Relaxed structures: Hg3ZnTe4

In Hg3ZnTe4, every Te atom was replaced by S or Se. Each began in the structure of Hg3ZnTe4, and the atoms and the lattice relaxed within its symmetry.

Hg3ZnTe4 (I-42m), relaxed in optB88-vdW (VASP):
{"group": "I-42m", "cell": {"a": 6.517, "c": 13.02}, "sites": [["Hg", "2a", 0, 0, 0], ["Hg", "4d", 0, 0.5, 0.25], ["Te", "8i", 0.2368, 0.2368, 0.6194], ["Zn", "2b", 0, 0, 0.5]]}

Hg3ZnTe4 (I-42m), relaxed in GAM (VASP):
{"group": "I-42m", "cell": {"a": 6.685, "c": 13.353}, "sites": [["Hg", "2a", 0, 0, 0], ["Hg", "4d", 0, 0.5, 0.25], ["Te", "8i", 0.2368, 0.2368, 0.6195], ["Zn", "2b", 0, 0, 0.5]]}

Hg3ZnTe4 (I-42m), relaxed in r2SCAN+D3(BJ)+SOC (our DFT code):
{"group": "I-42m", "cell": {"a": 6.399, "c": 12.782}, "sites": [["Hg", "2a", 0, 0, 0], ["Hg", "4d", 0, 0.5, 0.25], ["Te", "8i", 0.2378, 0.2378, 0.6198], ["Zn", "2b", 0, 0, 0.5]]}

Hg3ZnTe4 (I-42m), relaxed in HSE06 (VASP):
{"group": "I-42m", "cell": {"a": 6.456, "c": 12.885}, "sites": [["Hg", "2a", 0, 0, 0], ["Hg", "4d", 0, 0.5, 0.25], ["Te", "8i", 0.2386, 0.2386, 0.6201], ["Zn", "2b", 0, 0, 0.5]]}

Hg3ZnTe4 (I-42m), relaxed in LDA (CP2K):
{"group": "I-42m", "cell": {"a": 6.359, "c": 12.707}, "sites": [["Hg", "2a", 0, 0, 0], ["Hg", "4d", 0, 0.5, 0.25], ["Te", "8i", 0.2372, 0.2372, 0.6195], ["Zn", "2b", 0, 0, 0.5]]}

Hg3ZnS4 (I-42m), relaxed in r2SCAN (our DFT code):
{"group": "I-42m", "cell": {"a": 5.792, "c": 11.545}, "sites": [["Hg", "2a", 0, 0, 0], ["Hg", "4d", 0, 0.5, 0.25], ["S", "8i", 0.233, 0.233, 0.6174], ["Zn", "2b", 0, 0, 0.5]]}

Hg3ZnS4 (I-42m), relaxed in PBEsol (our DFT code):
{"group": "I-42m", "cell": {"a": 5.742, "c": 11.463}, "sites": [["Hg", "2a", 0, 0, 0], ["Hg", "4d", 0, 0.5, 0.25], ["S", "8i", 0.2337, 0.2337, 0.6176], ["Zn", "2b", 0, 0, 0.5]]}

Hg3ZnS4 (I-42m), relaxed in optB88-vdW (VASP):
{"group": "I-42m", "cell": {"a": 5.85, "c": 11.665}, "sites": [["Hg", "2a", 0, 0, 0], ["Hg", "4d", 0, 0.5, 0.25], ["S", "8i", 0.2324, 0.2324, 0.6171], ["Zn", "2b", 0, 0, 0.5]]}

Hg3ZnS4 (I-42m), relaxed in GAM (VASP):
{"group": "I-42m", "cell": {"a": 5.934, "c": 11.83}, "sites": [["Hg", "2a", 0, 0, 0], ["Hg", "4d", 0, 0.5, 0.25], ["S", "8i", 0.2325, 0.2325, 0.6173], ["Zn", "2b", 0, 0, 0.5]]}

Hg3ZnS4 (I-42m), relaxed in r2SCAN+D3(BJ)+SOC (our DFT code):
{"group": "I-42m", "cell": {"a": 5.746, "c": 11.454}, "sites": [["Hg", "2a", 0, 0, 0], ["Hg", "4d", 0, 0.5, 0.25], ["S", "8i", 0.2336, 0.2336, 0.6176], ["Zn", "2b", 0, 0, 0.5]]}

Hg3ZnS4 (I-42m), relaxed in revM06 (VASP):
{"group": "I-42m", "cell": {"a": 5.819, "c": 11.591}, "sites": [["Hg", "2a", 0, 0, 0], ["Hg", "4d", 0, 0.5, 0.25], ["S", "8i", 0.234, 0.234, 0.6179], ["Zn", "2b", 0, 0, 0.5]]}

Hg3ZnS4 (I-42m), relaxed in LDA (CP2K):
{"group": "I-42m", "cell": {"a": 5.697, "c": 11.37}, "sites": [["Hg", "2a", 0, 0, 0], ["Hg", "4d", 0, 0.5, 0.25], ["S", "8i", 0.2333, 0.2333, 0.6175], ["Zn", "2b", 0, 0, 0.5]]}

Hg3ZnSe4 (I-42m), relaxed in optB88-vdW (VASP):
{"group": "I-42m", "cell": {"a": 6.121, "c": 12.219}, "sites": [["Hg", "2a", 0, 0, 0], ["Hg", "4d", 0, 0.5, 0.25], ["Se", "8i", 0.2341, 0.2341, 0.6179], ["Zn", "2b", 0, 0, 0.5]]}

Hg3ZnSe4 (I-42m), relaxed in r2SCAN+D3(BJ)+SOC (our DFT code):
{"group": "I-42m", "cell": {"a": 6.002, "c": 11.979}, "sites": [["Hg", "2a", 0, 0, 0], ["Hg", "4d", 0, 0.5, 0.25], ["Se", "8i", 0.2351, 0.2351, 0.6183], ["Zn", "2b", 0, 0, 0.5]]}

Hg3ZnSe4 (I-42m), relaxed in revM06 (VASP):
{"group": "I-42m", "cell": {"a": 6.065, "c": 12.051}, "sites": [["Hg", "2a", 0, 0, 0], ["Hg", "4d", 0, 0.5, 0.25], ["Se", "8i", 0.2354, 0.2354, 0.6185], ["Zn", "2b", 0, 0, 0.5]]}
